Relaxed structures: TaVN

Films of TaVN with (100) faces were cut to different thicknesses. Each has the bulk's composition, and bare surfaces. Indices refer to the conventional cell of the ordered crystal (P4/nmm). The in-plane lattice was held at the bulk's, and all atoms relaxed.

The (100) surface of TaVN (P4/nmm), 4.6 Å film, relaxed in PBE (GPAW):
9
Lattice="3.0702 0 0 0 7.4689 0 0 0 16.0688" pbc="T T F"
N 0 2.699 6.463
V 0 0.757 6.589
Ta 0 4.706 6.603
Ta 1.535 2.593 8.034
N 1.535 4.882 8.034
V 1.535 7.006 8.034
V 0 0.757 9.48
Ta 0 4.706 9.466
N 0 2.699 9.605

The (100) surface of TaVN (P4/nmm), 6.1 Å film, relaxed in PBE (GPAW):
12
Lattice="3.0702 0 0 0 7.4689 0 0 0 17.6033" pbc="T T F"
N 0 2.648 6.489
V 0 0.688 6.569
Ta 0 4.68 6.595
Ta 1.535 2.477 8.042
N 1.535 4.733 8.021
V 1.535 6.846 8.005
V 0 0.623 9.599
N 0 2.736 9.583
Ta 0 4.991 9.562
Ta 1.535 2.789 11.008
V 1.535 6.781 11.034
N 1.535 4.821 11.114

The (100) surface of TaVN (P4/nmm), 7.7 Å film, relaxed in PBE (GPAW):
15
Lattice="3.0702 0 0 0 7.4689 0 0 0 19.1377" pbc="T T F"
V 0 0.742 6.54
N 0 2.693 6.463
Ta 0 4.705 6.59
Ta 1.535 2.518 8.023
V 1.535 6.902 7.97
N 1.535 4.79 8.053
V 0 0.669 9.569
N 0 2.761 9.569
Ta 0 5.083 9.569
Ta 1.535 2.518 11.114
N 1.535 4.79 11.085
V 1.535 6.902 11.167
Ta 0 4.705 12.547
V 0 0.742 12.597
N 0 2.693 12.675
